Relaxed structures: IrAl3

The amount of In in IrAl3 was varied, by putting it in place of one Ir atom in cells of 72, 32 and 16 atoms. In each cell the atoms and the lattice relaxed.

IrAl3 (P63/mmc), relaxed in r2SCAN+SOC:
{"group": "P6_3/mmc", "cell": {"a": 4.269, "c": 7.742}, "sites": [["Al", "2b", 0, 0, 0.25], ["Al", "4f", "1/3", "2/3", 0.5798], ["Ir", "2c", "1/3", "2/3", 0.25]]}

IrAl3 (P63/mmc), relaxed in HSE12s+SOC:
{"group": "P6_3/mmc", "cell": {"a": 4.253, "c": 7.71}, "sites": [["Al", "2b", 0, 0, 0.25], ["Al", "4f", "1/3", "2/3", 0.5792], ["Ir", "2c", "1/3", "2/3", 0.25]]}

In substituting for Ir in IrAl3 (P63/mmc), 12.5% In, relaxed in r2SCAN:
32
Lattice="0.1444 -0.0815 7.7751 8.9055 -0.3758 0.1582 4.1272 7.1462 0.0017" pbc="T T T"
Al 2.292 1.057 0.42
Al 4.664 4.452 0.421
Al 6.275 0.959 0.907
Al 8.493 4.802 0.909
Al 11.076 3.361 1.477
Al 12.939 6.591 1.477
Ir 4.22 2.321 1.855
Ir 6.287 5.905 1.853
Al 4.329 -0.12 2.332
In 8.796 2.065 2.283
Ir 10.608 5.782 2.286
Al 6.404 3.451 2.52
Al 4.008 4.83 3.048
Al 2.165 1.135 3.128
Al 6.716 0.811 3.669
Al 8.851 4.493 3.672
Al 4.129 2.444 4.359
Al 6.129 5.925 4.356
Al 11.166 5.465 4.901
Al 9.217 1.825 5.064
Al 6.707 3.276 5.298
Ir 2.543 0.913 5.68
Ir 4.464 4.569 5.716
Al 8.842 6.805 5.706
Ir 6.909 0.779 6.129
Ir 8.972 4.344 6.13
Al 0.241 -0.062 6.408
Al 2.238 3.393 6.406
Al 6.754 5.638 6.949
Al 4.682 2.051 6.952
Al 8.26 2.377 7.465
Al 11.01 5.553 7.515

In substituting for Ir in IrAl3 (P63/mmc), 12.5% In, relaxed in PBEsol:
32
Lattice="0.1647 -0.0949 7.7813 8.9214 -0.4129 0.1815 4.1031 7.106 0.0002" pbc="T T T"
Al 2.353 1.008 0.424
Al 4.693 4.394 0.41
Al 6.214 0.905 0.93
Al 8.477 4.821 0.931
Al 11.075 3.306 1.502
Al 12.929 6.518 1.5
Ir 4.199 2.301 1.849
Ir 6.259 5.869 1.848
In 8.802 2.022 2.3
Ir 10.615 5.713 2.301
Al 4.334 -0.136 2.503
Al 6.418 3.398 2.505
Al 4.01 4.791 3.033
Al 2.118 1.142 3.121
Al 6.776 0.741 3.706
Al 8.9 4.415 3.707
Al 4.111 2.416 4.344
Al 6.119 5.885 4.345
Al 11.209 5.37 4.932
Al 9.23 1.775 5.118
Al 6.717 3.225 5.31
Al 8.839 6.738 5.617
Ir 2.543 0.898 5.691
Ir 4.479 4.517 5.716
Ir 6.947 0.723 6.162
Ir 9 4.278 6.162
Al 0.262 -0.077 6.414
Al 2.246 3.361 6.415
Al 4.713 1.993 6.937
Al 6.783 5.578 6.939
Al 8.215 2.361 7.528
Al 10.996 5.493 7.54

In substituting for Ir in IrAl3 (P63/mmc), 12.5% In, relaxed in r2SCAN+SOC:
32
Lattice="0.1433 -0.0821 7.7703 8.9023 -0.3765 0.157 4.1251 7.1443 0.0006" pbc="T T T"
Al 2.295 1.054 0.418
Al 4.664 4.449 0.418
Al 6.268 0.956 0.908
Al 8.491 4.807 0.908
Al 11.069 3.36 1.474
Al 12.935 6.591 1.475
Ir 4.216 2.32 1.85
Ir 6.284 5.902 1.849
Al 4.328 -0.12 2.347
In 8.794 2.064 2.282
Ir 10.608 5.779 2.285
Al 6.403 3.445 2.513
Al 4.008 4.827 3.043
Al 2.158 1.134 3.123
Al 6.719 0.805 3.669
Al 8.847 4.492 3.67
Al 4.121 2.444 4.352
Al 6.127 5.923 4.351
Al 11.164 5.46 4.898
Al 9.212 1.824 5.063
Al 6.704 3.272 5.292
Ir 2.538 0.915 5.675
Ir 4.464 4.565 5.709
Al 8.837 6.803 5.687
Ir 6.907 0.777 6.127
Ir 8.967 4.343 6.127
Al 0.24 -0.064 6.403
Al 2.237 3.393 6.402
Al 4.679 2.046 6.944
Al 6.753 5.637 6.942
Al 8.25 2.379 7.464
Al 10.999 5.556 7.509

In substituting for Ir in IrAl3 (P63/mmc), 12.5% In, relaxed in HSE06:
32
Lattice="0.1875 -0.1102 7.7776 8.924 -0.4022 0.2084 4.1138 7.124 -0.0018" pbc="T T T"
Al 2.344 1.02 0.414
Al 4.723 4.396 0.417
Al 6.235 0.949 0.946
Al 8.466 4.807 0.948
Al 11.095 3.332 1.516
Al 12.941 6.537 1.518
Ir 4.206 2.31 1.856
Ir 6.267 5.884 1.853
In 8.812 2.036 2.304
Ir 10.6 5.752 2.337
Al 4.33 -0.129 2.416
Al 6.415 3.418 2.546
Al 4.01 4.803 3.031
Al 2.151 1.124 3.119
Al 6.822 0.724 3.731
Al 8.958 4.403 3.733
Al 4.102 2.442 4.345
Al 6.105 5.903 4.345
Al 11.233 5.386 4.976
Al 9.275 1.765 5.13
Al 6.745 3.228 5.309
Ir 2.594 0.873 5.678
Ir 4.505 4.517 5.724
Al 8.888 6.742 5.716
Ir 6.967 0.726 6.175
Ir 9.021 4.287 6.178
Al 0.278 -0.086 6.429
Al 2.264 3.357 6.431
Al 4.735 2.005 6.931
Al 6.801 5.58 6.933
Al 8.255 2.354 7.512
Al 11.013 5.51 7.578

In substituting for Ir in IrAl3 (P63/mmc), 12.5% In, relaxed in HSE12s+SOC:
32
Lattice="0.1822 -0.107 7.7615 8.9056 -0.4007 0.2021 4.1058 7.1112 -0.0017" pbc="T T T"
Al 2.336 1.02 0.413
Al 4.708 4.391 0.412
Al 6.223 0.949 0.941
Al 8.448 4.798 0.943
Al 11.072 3.329 1.51
Al 12.913 6.525 1.513
Ir 4.197 2.306 1.849
Ir 6.254 5.873 1.846
In 8.794 2.033 2.297
Ir 10.578 5.742 2.329
Al 4.32 -0.129 2.406
Al 6.401 3.413 2.531
Al 4.004 4.793 3.026
Al 2.148 1.123 3.111
Al 6.8 0.723 3.721
Al 8.935 4.401 3.723
Al 4.093 2.436 4.335
Al 6.094 5.896 4.334
Al 11.208 5.38 4.961
Al 9.253 1.766 5.115
Al 6.73 3.223 5.297
Ir 2.582 0.877 5.666
Ir 4.5 4.509 5.706
Al 8.864 6.733 5.7
Ir 6.949 0.727 6.16
Ir 8.999 4.282 6.163
Al 0.274 -0.086 6.412
Al 2.26 3.357 6.414
Al 4.719 2.002 6.917
Al 6.782 5.574 6.917
Al 8.238 2.351 7.492
Al 10.978 5.51 7.559

In substituting for Ir in IrAl3 (P63/mmc), 25% In, relaxed in r2SCAN:
16
Lattice="4.2429 0 0 -2.1214 3.6744 0 0 0 17.4657" pbc="T T T"
In -0.003 2.447 1.536
Al 2.119 3.672 3.251
Al 2.119 1.222 4.417
Al -0.003 2.447 5.528
Al 2.119 3.672 6.864
Ir 2.119 1.222 7.094
Al -0.003 2.447 8.278
Al 2.119 1.222 9.577
Ir -0.003 2.447 10.917
Al 2.119 3.672 10.895
Al 2.119 1.222 12.227
Al -0.003 2.447 13.481
Ir 2.119 1.222 14.763
Al 2.119 3.672 14.866
Al -0.003 2.447 16.153
Al 2.119 1.222 17.439

In substituting for Ir in IrAl3 (P63/mmc), 25% In, relaxed in PBEsol:
16
Lattice="4.24 0 0 -2.12 3.672 0 0 0 17.3706" pbc="T T T"
Al 2.117 1.221 0.012
In -0.003 2.445 1.558
Al 2.117 3.669 3.195
Al 2.117 1.221 4.36
Al -0.003 2.445 5.471
Al 2.117 3.669 6.821
Ir 2.117 1.221 7.033
Al -0.003 2.445 8.23
Al 2.117 1.221 9.517
Al 2.117 3.669 10.837
Ir -0.003 2.445 10.855
Al 2.117 1.221 12.172
Al -0.003 2.445 13.413
Ir 2.117 1.221 14.704
Al 2.117 3.669 14.793
Al -0.003 2.445 16.089

In substituting for Ir in IrAl3 (P63/mmc), 25% In, relaxed in r2SCAN+SOC:
16
Lattice="4.2424 0 0 -2.1212 3.674 0 0 0 17.447" pbc="T T T"
In -0.003 2.447 1.532
Al 2.118 3.671 3.24
Al 2.118 1.222 4.412
Al -0.003 2.447 5.524
Al 2.118 3.671 6.86
Ir 2.118 1.222 7.084
Al -0.003 2.447 8.268
Al 2.118 1.222 9.566
Ir -0.003 2.447 10.906
Al 2.118 3.671 10.883
Al 2.118 1.222 12.214
Al -0.003 2.447 13.468
Ir 2.118 1.222 14.749
Al 2.118 3.671 14.851
Al -0.003 2.447 16.136
Al 2.118 1.222 17.423

In substituting for Ir in IrAl3 (P63/mmc), 25% In, relaxed in HSE06:
16
Lattice="4.2387 0 0 -2.1194 3.6709 0 0 0 17.453" pbc="T T T"
In -0.003 2.444 1.532
Al 2.117 3.668 3.234
Al 2.117 1.221 4.413
Al -0.003 2.444 5.54
Al 2.117 3.668 6.893
Ir 2.117 1.221 7.088
Al -0.003 2.444 8.286
Al 2.117 1.221 9.567
Ir -0.003 2.444 10.91
Al 2.117 3.668 10.886
Al 2.117 1.221 12.22
Al -0.003 2.444 13.462
Ir 2.117 1.221 14.75
Al 2.117 3.668 14.84
Al -0.003 2.444 16.129
Al 2.117 1.221 17.421

In substituting for Ir in IrAl3 (P63/mmc), 25% In, relaxed in HSE12s+SOC:
16
Lattice="4.2309 0 0 -2.1155 3.6641 0 0 0 17.4166" pbc="T T T"
In -0.003 2.44 1.528
Al 2.113 3.661 3.234
Al 2.113 1.219 4.41
Al -0.003 2.44 5.534
Al 2.113 3.661 6.881
Ir 2.113 1.219 7.077
Al -0.003 2.44 8.27
Al 2.113 1.219 9.547
Ir -0.003 2.44 10.887
Al 2.113 3.661 10.862
Al 2.113 1.219 12.193
Al -0.003 2.44 13.431
Ir 2.113 1.219 14.716
Al 2.113 3.661 14.806
Al -0.003 2.44 16.09
Al 2.113 1.219 17.377
